Crystal record: Ta5Ti3 (Im-3m)

Ta5Ti3 was built from U (Im-3m) by replacing U by W, then replacing 62.5% of the W by Ta in an ordered pattern, then replacing W by Ti.

Method
Our DFT code relaxed the cell in r2SCAN, with our DFT code's soft PAW datasets, plane waves to 500 eV, Gaussian smearing of 0.1 eV. A copy was also relaxed with the hybrid HSE06 (our DFT code), PBEsol (our DFT code) and the machine-learned potential PET-OMat-S.

Computing times, on virtual CPUs of a shared Intel Xeon server
Method | k-points | One run
r2SCAN (our DFT code) | 8×8×8 | 39 s on 1 CPU
PBEsol (our DFT code) | 8×8×8 | 33 s on 1 CPU
r2SCAN-L (VASP) | 8×8×8 | not given
r2SCAN+D3(BJ)+SOC (our DFT code) | 8×8×8 | 2.1 min on 1 CPU
HSE06 (our DFT code) | 7×7×7 | 59 s on 8 CPUs
PET-OMat-S | n/a | under 1 s on 1 CPU
PBEsol+DMFT (w2dynamics) | 10×10×10 | not given
One run is the wall time to compute the 8-atom cell from scratch, at fixed geometry with those k-points, plus any analysis of its bands, orbitals and charges, which differs between methods. DMFT's k-points and times are for primitive cells, which can have fewer atoms, and one run covers its bands and all the iterations of its loop.

HSE06 tends to make a metal's bands too wide and its moments too large, so a GGA is often nearer to measurement. The density of states is a broadened average over interpolated bands, and can be 20% or more from the value at the Fermi level itself.

Properties
Property | r2SCAN | HSE06 | PBEsol | PET-OMat-S
Formation energy (eV/atom) | 0.096 | 0.133 | 0.075 | 0.086
Volume per atom (Å³) | 17.58 | 17.62 | 17.10 | 17.74
Bulk modulus (GPa) | n/a | 167 | 170 | 148
Density of states at E_F (states/eV per atom) | 1.69 | 1.50 | 1.74 | n/a
Shear modulus (GPa) | n/a | n/a | 42 | 22
Debye temperature from elasticity (K) | n/a | n/a | 238 | 173
Highest phonon at Γ (cm⁻¹) | 221 | n/a | 220 | 203

It has no band gap in r2SCAN, and the states at the Fermi level are mainly Ta d and Ti d. It has none in HSE06 either. Dynamical mean-field theory (PBEsol+DMFT in w2dynamics; U = 3.7 eV and J = 0.57 eV on Ti d) describes the paramagnet at 600 K. Such results depend on U and J. The paramagnet is a Fermi liquid. It has a mass enhancement of 1.1 and no large unscreened d moment.

Stability
At 0 K, r2SCAN finds it unstable, with imaginary vibration at the zone centre (down to 43i cm⁻¹), though PBEsol finds no imaginary vibration at the zone centre. In r2SCAN it is unstable against its elements.

Structure
The crystal is cubic (Im-3m). Its primitive cell in POSCAR format:
Ta5Ti3
1.0
-3.2763 3.2763 3.2763
3.2763 -3.2763 3.2763
3.2763 3.2763 -3.2763
Ta Ti
5 3
Direct
0 0 0
0 0.5 0.5
0.5 0 0
0.5 0 0.5
0.5 0.5 0
0 0 0.5
0 0.5 0
0.5 0.5 0.5